Orthorhombic CoPdInSb from first principles

CoPdInSb was modelled from CoNiInSb (Pmn21; itself made from NiGe by substitution) by replacing Ni by Pd.

PBEsol: plane-wave DFT (VASP), gave the structure

Computing times, on virtual CPUs of a shared Intel Xeon server
Method | k-points | One run
PBEsol (VASP) | 10×7×7 | not given
r2SCAN (VASP) | 10×7×7 | not given
PBEsol+DMFT (w2dynamics) | 10×6×6 | 7.8 min on 8 CPUs
One run is the wall time to compute the 8-atom cell from scratch, at fixed geometry with those k-points, plus any analysis of its bands, orbitals and charges, which differs between methods. DMFT's k-points and times are for primitive cells, which can have fewer atoms, and one run covers its bands and all the iterations of its loop.

The cell's proportions changed by 33% as it relaxed. The properties listed below are for a state with no moment on Co. The density of states is a broadened average over interpolated bands, and can be 20% or more from the value at the Fermi level itself.

The crystal is orthorhombic (Pmn21). Its primitive cell in extended XYZ format, in Å:
8
Lattice="3.5264 0 0 0 6.3072 0 0 0 6.3354" pbc="T T T"
Co 0 1.365 4.274
Co 1.763 4.942 1.106
Pd 1.763 1.427 1.97
Pd 0 4.88 5.138
In 0 2.995 0.641
In 1.763 3.312 3.809
Sb 1.763 0.517 5.786
Sb 0 5.79 2.618

Method | Formation energy (eV/atom) | Volume per atom (Å³) | Density of states at E_F (states/eV per atom)
PBEsol | −0.229 | 17.61 | 0.50

It has no band gap in PBEsol. The machine-learned potential MACE-MPA-0 has no result, as it relaxes the parent to another structure. Dynamical mean-field theory (PBEsol+DMFT in w2dynamics; U = 7.3 eV and J = 0.88 eV on Co d; a static U of 2 eV on Sb p) describes the paramagnet at 600 K. Such results depend on U and J, and some true Mott insulators stay metals. The paramagnet is a Fermi liquid. It has a mass enhancement of 1.4 and no large unscreened d moment.